Orthorhombic TaZr2C from first principles

This crystal was built from HfTi2C (Cmmm) by replacing Hf by Ta, then replacing Ti by Zr.

How was it computed?
We optimised the atoms and lattice with plane-wave PBEsol in VASP, keeping the symmetry. For comparison we relaxed it with the machine-learned potential PET-OMat-S and r2SCAN (VASP).

Computing times, on virtual CPUs of a shared AMD EPYC server
Method | k-points | One run
PBEsol (VASP) | 9×9×12 | 3 min on 1 CPU
r2SCAN (VASP) | 9×9×12 | 3.5 min on 2 CPUs
PET-OMat-S | n/a | under 1 s on 1 CPU
One run is the wall time to compute the 4-atom cell from scratch, at fixed geometry with those k-points, plus any analysis of its bands, orbitals and charges, which differs between methods.

The formation energy's elemental references include diamond-cubic C. The Fermi velocity is from interpolated bands, which at times puts it 10 to 20% too low. The density of states is a broadened average over interpolated bands, and can be 20% or more from the value at the Fermi level itself.

Where are the atoms?
The crystal is orthorhombic (Cmmm). Its primitive cell in POSCAR format:
TaZr2C
1.0
2.1907 -4.9128 0
2.1907 4.9128 0
0 0 3.2003
C Zr Ta
1 2 1
Direct
0.5 0.5 0
0.656 0.344 0.5
0.344 0.656 0.5
0 0 0

What does the calculation predict?
Formation energy (eV/atom): PBEsol gives −0.304, PET-OMat-S gives −0.308, r2SCAN gives −0.357
Volume per atom (Å³): PBEsol gives 17.22, PET-OMat-S gives 17.63, r2SCAN gives 17.68
Density of states at E_F (states/eV per atom): PBEsol gives 0.57, r2SCAN gives 0.52
Highest phonon at Γ (cm⁻¹): PBEsol gives 698, PET-OMat-S gives 641, r2SCAN gives 685
Mean Fermi velocity (10⁵ m/s): PBEsol gives 3.7, r2SCAN gives 3.9

It has no band gap in PBEsol, and the states at the Fermi level are mainly Zr d and Ta d.

What is known of its stability?
At 0 K, PBEsol finds it unstable against strain.